Relaxed structures: CdS

In CdS, one S atom in 24 was replaced by As, Br or Te. All runs used one cell of 48 atoms, in which the atoms and the lattice relaxed.

As substituting for S in CdS (P63mc), 1 in 24, spin-polarized, relaxed in PBEsol:
{"group": "R3", "cell": {"a": 14.287, "c": 20.219}, "sites": [["As", "3a", 0, 0, 0.875], ["Cd", "3a", 0, 0, 0.0012], ["Cd", "3a", 0, 0, 0.3346], ["Cd", "3a", 0, 0, 0.6676], ["Cd", "9b", 0.0005, 0.3322, 0.8331], ["Cd", "9b", 0.0007, 0.8317, 0.8308], ["Cd", "9b", 0.0007, 0.4993, 0.9998], ["Cd", "9b", 0.001, 0.8341, 0.1683], ["Cd", "9b", 0.0014, 0.5015, 0.6672], ["Cd", "9b", 0.1667, 0.1655, 0.5001], ["Cd", "9b", 0.1677, 0.832, 0.6654], ["S", "3a", 0, 0, 0.2096], ["S", "3a", 0, 0, 0.5419], ["S", "9b", 0.0005, 0.8319, 0.7056], ["S", "9b", 0.0009, 0.334, 0.7079], ["S", "9b", 0.0011, 0.5011, 0.2071], ["S", "9b", 0.1654, 0.3336, 0.2081], ["S", "9b", 0.1663, 0.667, 0.7105], ["S", "9b", 0.1664, 0.6668, 0.0417], ["S", "9b", 0.1668, 0.8323, 0.8754]]}

Br substituting for S in CdS (P63mc), 1 in 24, relaxed in PBEsol:
{"group": "R3", "cell": {"a": 14.354, "c": 20.282}, "sites": [["Br", "3a", 0, 0, 0.8754], ["Cd", "3a", 0, 0, 0.0161], ["Cd", "3a", 0, 0, 0.3329], ["Cd", "3a", 0, 0, 0.6673], ["Cd", "9b", 0, 0.8138, 0.8288], ["Cd", "9b", 0.0002, 0.3348, 0.832], ["Cd", "9b", 0.0002, 0.4989, 0.333], ["Cd", "9b", 0.0006, 0.8334, 0.1679], ["Cd", "9b", 0.0014, 0.5004, 0.9989], ["Cd", "9b", 0.1652, 0.1646, 0.4996], ["Cd", "9b", 0.1672, 0.335, 0.0011], ["S", "3a", 0, 0, 0.2075], ["S", "3a", 0, 0, 0.5426], ["S", "9b", 0.0004, 0.3334, 0.3742], ["S", "9b", 0.0007, 0.8341, 0.3747], ["S", "9b", 0.0024, 0.4996, 0.2082], ["S", "9b", 0.1641, 0.6669, 0.7088], ["S", "9b", 0.1657, 0.335, 0.8758], ["S", "9b", 0.1663, 0.6671, 0.3733], ["S", "9b", 0.1667, 0.8326, 0.2075]]}

Te substituting for S in CdS (P63mc), 1 in 24, relaxed in PBEsol:
{"group": "R3", "cell": {"a": 14.347, "c": 20.229}, "sites": [["Cd", "3a", 0, 0, 0.1673], ["Cd", "3a", 0, 0, 0.5025], ["Cd", "3a", 0, 0, 0.8446], ["Cd", "9b", 0.0004, 0.5004, 0.501], ["Cd", "9b", 0.0006, 0.8196, 0.6624], ["Cd", "9b", 0.0009, 0.3322, 0.6658], ["Cd", "9b", 0.0016, 0.4997, 0.8328], ["Cd", "9b", 0.0025, 0.8349, 0.0024], ["Cd", "9b", 0.1657, 0.1629, 0.3334], ["Cd", "9b", 0.1677, 0.8322, 0.4981], ["S", "3a", 0, 0, 0.0422], ["S", "3a", 0, 0, 0.3765], ["S", "9b", 0.0001, 0.8309, 0.5381], ["S", "9b", 0.0011, 0.3336, 0.5407], ["S", "9b", 0.0046, 0.5023, 0.0399], ["S", "9b", 0.1642, 0.6668, 0.5442], ["S", "9b", 0.1649, 0.3341, 0.0411], ["S", "9b", 0.1664, 0.1664, 0.2081], ["S", "9b", 0.1685, 0.3373, 0.7091], ["Te", "3a", 0, 0, 0.7082]]}
